Relaxed structures: Nb2O5

A uniaxial stress strained Nb2O5 along [100]. Positive strain is tensile. The atoms and the rest of the lattice relaxed, so that the only stress is the imposed one.

Nb2O5 (Cmmm), unstable to distortion according to a learned potential, relaxed in PBE:
{"group": "Cmmm", "cell": {"a": 3.851, "b": 13.182, "c": 3.881}, "sites": [["Nb", "4i", 0, 0.1449, 0], ["O", "2a", 0, 0, 0], ["O", "4i", 0, 0.3156, 0], ["O", "4j", 0, 0.1488, 0.5]]}

Nb2O5 (Cmmm), -2.4% uniaxial strain along [100], relaxed in PBE:
{"group": "Cmmm", "cell": {"a": 3.759, "b": 13.375, "c": 3.886}, "sites": [["Nb", "4i", 0, 0.3572, 0], ["O", "2b", 0, 0.5, 0], ["O", "4i", 0, 0.1863, 0], ["O", "4j", 0, 0.3544, 0.5]]}

Nb2O5 (Cmmm), -1.2% uniaxial strain along [100], relaxed in PBE:
{"group": "Cmmm", "cell": {"a": 3.805, "b": 13.275, "c": 3.883}, "sites": [["Nb", "4i", 0, 0.1439, 0], ["O", "2a", 0, 0, 0], ["O", "4i", 0, 0.3146, 0], ["O", "4j", 0, 0.1473, 0.5]]}

Nb2O5 (Cmmm), +1.2% uniaxial strain along [100], relaxed in PBE:
{"group": "Cmmm", "cell": {"a": 3.897, "b": 13.093, "c": 3.879}, "sites": [["Nb", "4i", 0, 0.1459, 0], ["O", "2a", 0, 0, 0], ["O", "4i", 0, 0.3165, 0], ["O", "4j", 0, 0.1501, 0.5]]}

Nb2O5 (Cmmm), +2.4% uniaxial strain along [100], relaxed in PBE:
{"group": "Cmmm", "cell": {"a": 3.943, "b": 13.009, "c": 3.877}, "sites": [["Nb", "4i", 0, 0.1469, 0], ["O", "2a", 0, 0, 0], ["O", "4i", 0, 0.3173, 0], ["O", "4j", 0, 0.1513, 0.5]]}

Nb2O5 (Cmmm), +2.4% uniaxial strain along [100], other dimensions held, relaxed in PBE:
{"group": "Cmmm", "cell": {"a": 3.943, "b": 13.182, "c": 3.881}, "sites": [["Nb", "4i", 0, 0.1461, 0], ["O", "2a", 0, 0, 0], ["O", "4i", 0, 0.3166, 0], ["O", "4j", 0, 0.1504, 0.5]]}
